Relaxed structures: In3Al2AsSb4

Films of In3Al2AsSb4 with (100) faces were cut to different thicknesses. Each has the bulk's composition, and bare surfaces. Indices refer to the conventional cell of the ordered crystal (C2). On the tetragonal axes of the simpler crystal in which Al and In aren't told apart, (100) is of the type {100}. The in-plane lattice was held at the bulk's, and all atoms relaxed.

The (100) surface of In3Al2AsSb4 (C2), 5.0 Å film, relaxed in HSE06:
10
Lattice="9.9233 0 0 0 6.2946 0 0 0 17.0881" pbc="T T F"
In 0.768 1.992 5.779
Sb 5.859 3.147 6.469
Sb 3.793 1.096 6.694
Al 7.449 2.102 8.344
As 9.89 1.778 8.544
In 4.929 5.155 8.544
Al 2.409 2.102 8.744
Sb 6.064 1.096 10.394
Sb 3.998 3.147 10.619
In 9.09 1.992 11.309

The (100) surface of In3Al2AsSb4 (C2), 5.0 Å film, relaxed in PBEsol:
10
Lattice="9.9035 0 0 0 6.2762 0 0 0 17.0881" pbc="T T F"
In 0.833 2.044 5.846
Sb 5.83 3.134 6.454
Sb 3.783 1.081 6.685
Al 7.421 2.079 8.327
As 9.871 1.727 8.544
In 4.919 5.132 8.544
Al 2.417 2.079 8.761
Sb 6.055 1.081 10.403
Sb 4.008 3.134 10.634
In 9.005 2.044 11.242

The (100) surface of In3Al2AsSb4 (C2), 5.0 Å film, relaxed in r2SCAN:
10
Lattice="9.9495 0 0 0 6.3041 0 0 0 17.0881" pbc="T T F"
In 0.801 2.052 5.803
Sb 5.877 3.128 6.455
Sb 3.783 1.082 6.688
Al 7.471 2.084 8.332
As 9.917 1.806 8.544
In 4.942 5.142 8.544
Al 2.412 2.084 8.756
Sb 6.1 1.082 10.4
Sb 4.007 3.128 10.633
In 9.082 2.052 11.285

The (100) surface of In3Al2AsSb4 (C2), 9.9 Å film, relaxed in HSE06:
20
Lattice="9.9233 0 0 0 6.2946 0 0 0 22.0455" pbc="T T F"
Sb 5.495 2.147 6.7
Sb 3.362 0.232 7.271
In 0.182 5.33 7.441
Al 7.615 1.532 8.213
In 4.767 4.308 8.435
As 9.832 2.605 8.502
Al 1.923 1.278 9.344
Sb 7.074 5.598 9.49
Sb 3.679 2.832 10.651
In 9.143 4.037 10.683
In 5.643 0.89 11.362
Sb 1.184 5.979 11.394
Sb 7.713 2.451 12.555
Al 2.94 4.426 12.701
As 4.955 5.752 13.544
In 0.097 1.16 13.611
Al 7.171 4.679 13.832
In 4.681 2.183 14.604
Sb 1.501 3.38 14.775
Sb 9.292 5.295 15.346

The (100) surface of In3Al2AsSb4 (C2), 9.9 Å film, relaxed in PBEsol:
20
Lattice="9.9035 0 0 0 6.2762 0 0 0 22.0455" pbc="T T F"
Sb 5.497 2.127 6.743
Sb 3.345 0.24 7.253
In 0.203 5.419 7.801
Al 7.589 1.542 8.3
In 4.72 4.294 8.422
As 9.809 2.615 8.546
Al 1.916 1.275 9.333
Sb 7.089 5.498 9.454
Sb 3.672 2.824 10.654
In 9.126 3.977 10.775
In 5.631 0.839 11.27
Sb 1.181 5.962 11.392
Sb 7.668 2.36 12.591
Al 2.937 4.413 12.712
As 4.948 5.753 13.499
In 0.134 1.156 13.623
Al 7.168 4.68 13.745
In 4.65 2.281 14.244
Sb 1.508 3.378 14.792
Sb 9.26 5.266 15.302

The (100) surface of In3Al2AsSb4 (C2), 9.9 Å film, relaxed in r2SCAN:
20
Lattice="9.9495 0 0 0 6.3041 0 0 0 22.0455" pbc="T T F"
Sb 5.524 2.155 6.69
Sb 3.359 0.23 7.254
In 0.201 5.322 7.457
Al 7.656 1.53 8.189
In 4.777 4.316 8.425
As 9.862 2.612 8.512
Al 1.923 1.277 9.337
Sb 7.095 5.613 9.477
Sb 3.686 2.836 10.647
In 9.157 4.053 10.689
In 5.668 0.901 11.357
Sb 1.19 5.988 11.399
Sb 7.731 2.461 12.568
Al 2.953 4.429 12.709
As 4.963 5.764 13.534
In 0.099 1.164 13.621
Al 7.169 4.682 13.857
In 4.675 2.17 14.588
Sb 1.517 3.382 14.791
Sb 9.302 5.307 15.356

The (100) surface of In3Al2AsSb4 (C2), 14.9 Å film, relaxed in HSE06:
30
Lattice="9.9233 0 0 0 6.2946 0 0 0 27.003" pbc="T T F"
Sb 5.494 2.195 6.642
Sb 3.355 0.278 7.275
In 0.24 5.377 7.347
Al 7.626 1.564 8.144
As 9.862 2.607 8.412
In 4.819 4.375 8.397
Al 1.924 1.302 9.383
Sb 7.032 5.733 9.556
In 9.096 4.061 10.532
Sb 3.755 2.86 10.57
Sb 1.13 5.915 11.386
In 5.767 1.088 11.529
Sb 7.784 2.762 12.617
Al 3.031 4.441 12.568
In 9.858 1.085 13.502
As 4.896 5.791 13.502
Sb 2.008 2.762 14.386
Al 6.761 4.441 14.435
In 4.025 1.088 15.474
Sb 8.662 5.915 15.617
Sb 6.037 2.86 16.433
In 0.696 4.061 16.471
Sb 2.76 5.733 17.447
Al 7.868 1.302 17.62
As 9.853 2.607 18.591
In 4.973 4.375 18.606
Al 2.166 1.564 18.859
Sb 6.437 0.278 19.728
In 9.552 5.377 19.656
Sb 4.298 2.195 20.361

The (100) surface of In3Al2AsSb4 (C2), 14.9 Å film, relaxed in PBEsol:
30
Lattice="9.9035 0 0 0 6.2762 0 0 0 27.003" pbc="T T F"
Sb 5.49 2.183 6.691
Sb 3.336 0.29 7.273
In 0.246 5.475 7.699
Al 7.608 1.568 8.212
As 9.852 2.608 8.413
In 4.792 4.373 8.401
Al 1.919 1.309 9.389
Sb 7.031 5.67 9.574
Sb 3.757 2.856 10.579
In 9.088 3.99 10.574
Sb 1.13 5.888 11.381
In 5.757 1.072 11.509
Sb 7.757 2.722 12.647
Al 3.035 4.433 12.575
In 9.838 1.047 13.502
As 4.886 5.79 13.502
Sb 2.015 2.722 14.356
Al 6.738 4.433 14.428
In 4.015 1.072 15.494
Sb 8.643 5.888 15.622
Sb 6.016 2.856 16.424
In 0.684 3.99 16.429
Sb 2.742 5.67 17.429
Al 7.854 1.309 17.614
As 9.824 2.608 18.59
In 4.981 4.373 18.602
Al 2.165 1.568 18.791
In 9.526 5.475 19.304
Sb 6.437 0.29 19.73
Sb 4.282 2.183 20.312

The (100) surface of In3Al2AsSb4 (C2), 14.9 Å film, relaxed in r2SCAN:
30
Lattice="9.9495 0 0 0 6.3041 0 0 0 27.003" pbc="T T F"
Sb 5.526 2.201 6.633
Sb 3.355 0.271 7.259
In 0.264 5.362 7.352
Al 7.667 1.563 8.126
As 9.894 2.616 8.416
In 4.837 4.382 8.391
Al 1.927 1.306 9.371
Sb 7.056 5.749 9.55
In 9.119 4.074 10.535
Sb 3.764 2.864 10.567
Sb 1.139 5.927 11.383
In 5.783 1.091 11.529
Sb 7.803 2.768 12.622
Al 3.044 4.452 12.566
In 9.884 1.087 13.502
As 4.909 5.797 13.502
Sb 2.015 2.768 14.381
Al 6.774 4.452 14.437
In 4.035 1.091 15.474
Sb 8.679 5.927 15.62
Sb 6.054 2.864 16.436
In 0.699 4.074 16.468
Sb 2.762 5.749 17.453
Al 7.891 1.306 17.632
As 9.874 2.616 18.587
In 4.981 4.382 18.612
Al 2.151 1.563 18.877
Sb 6.463 0.271 19.744
In 9.554 5.362 19.651
Sb 4.292 2.201 20.37

The (100) surface of In3Al2AsSb4 (C2), 19.8 Å film, relaxed in HSE06:
40
Lattice="9.9233 0 0 0 6.2946 0 0 0 31.9605" pbc="T T F"
Sb 5.49 2.223 6.629
Sb 3.354 0.298 7.248
In 0.217 5.393 7.347
Al 7.62 1.6 8.134
As 9.85 2.645 8.431
In 4.81 4.396 8.389
Al 1.925 1.325 9.353
Sb 7.031 5.759 9.531
Sb 3.753 2.865 10.56
In 9.085 4.109 10.552
Sb 1.151 5.952 11.367
In 5.769 1.091 11.519
Sb 7.763 2.781 12.618
Al 3.028 4.447 12.553
In 9.884 1.153 13.46
As 4.907 5.771 13.483
Sb 1.985 2.854 14.424
Al 6.761 4.429 14.479
In 3.97 1.093 15.374
Sb 8.738 5.91 15.527
Sb 5.982 2.762 16.434
In 0.828 4.241 16.586
Al 7.96 1.282 17.481
Sb 2.813 6.001 17.536
As 9.813 2.623 18.478
In 4.836 4.3 18.501
Sb 6.957 5.928 19.342
Al 1.77 1.3 19.408
In 8.952 4.238 20.441
Sb 3.647 2.805 20.594
In 5.636 0.961 21.409
Sb 1.044 6.013 21.401
Sb 7.69 2.612 22.43
Al 2.873 4.472 22.608
As 4.871 5.792 23.529
In 9.911 1.249 23.571
Al 7.101 4.747 23.827
In 4.58 2.246 24.613
Sb 1.443 3.445 24.713
Sb 9.23 5.37 25.332

The (100) surface of In3Al2AsSb4 (C2), 19.8 Å film, relaxed in PBEsol:
40
Lattice="9.9035 0 0 0 6.2762 0 0 0 31.9605" pbc="T T F"
Sb 5.463 2.214 6.685
Sb 3.316 0.308 7.256
In 0.203 5.5 7.7
Al 7.582 1.614 8.207
In 4.76 4.393 8.407
As 9.82 2.655 8.454
Al 1.899 1.33 9.366
Sb 7.015 5.699 9.544
Sb 3.735 2.855 10.58
In 9.06 4.056 10.612
Sb 1.142 5.932 11.38
In 5.749 1.074 11.5
Al 3.013 4.429 12.574
Sb 7.723 2.742 12.658
In 9.862 1.134 13.474
As 4.897 5.752 13.474
Sb 1.972 2.836 14.438
Al 6.736 4.421 14.49
In 3.962 1.078 15.36
Sb 8.726 5.878 15.534
Sb 5.965 2.74 16.427
In 0.826 4.216 16.601
Al 7.955 1.283 17.471
Sb 2.816 5.975 17.522
As 9.795 2.614 18.487
In 4.829 4.272 18.487
Sb 6.968 5.88 19.303
Al 1.775 1.291 19.387
In 8.942 4.212 20.461
Sb 3.646 2.794 20.58
In 5.632 0.917 21.349
Sb 1.053 5.993 21.381
Sb 7.677 2.56 22.416
Al 2.889 4.468 22.594
As 4.871 5.793 23.507
In 0.028 1.255 23.553
Al 7.109 4.752 23.753
In 4.585 2.362 24.26
Sb 1.472 3.446 24.705
Sb 9.228 5.352 25.275

The (100) surface of In3Al2AsSb4 (C2), 19.8 Å film, relaxed in r2SCAN:
40
Lattice="9.9495 0 0 0 6.3041 0 0 0 31.9605" pbc="T T F"
Sb 5.518 2.229 6.621
Sb 3.349 0.291 7.234
In 0.234 5.377 7.347
Al 7.657 1.598 8.116
As 9.878 2.654 8.436
In 4.823 4.403 8.384
Al 1.924 1.329 9.342
Sb 7.051 5.774 9.524
Sb 3.759 2.869 10.557
In 9.105 4.123 10.555
Sb 1.158 5.964 11.365
In 5.783 1.094 11.517
Sb 7.782 2.786 12.622
Al 3.039 4.458 12.553
In 9.912 1.156 13.46
As 4.921 5.775 13.48
Sb 1.992 2.861 14.424
Al 6.775 4.44 14.478
In 3.982 1.095 15.371
Sb 8.759 5.918 15.527
Sb 6 2.766 16.433
In 0.828 4.247 16.589
Al 7.985 1.288 17.482
Sb 2.818 6.013 17.537
As 9.839 2.623 18.48
In 4.848 4.309 18.5
Sb 6.978 5.938 19.338
Al 1.771 1.306 19.408
In 8.977 4.246 20.443
Sb 3.652 2.812 20.596
In 5.655 0.971 21.405
Sb 1.052 6.021 21.403
Sb 7.708 2.622 22.436
Al 2.886 4.481 22.619
As 4.882 5.806 23.525
In 9.937 1.251 23.577
Al 7.103 4.75 23.844
In 4.577 2.225 24.614
Sb 1.461 3.443 24.727
Sb 9.242 5.381 25.34
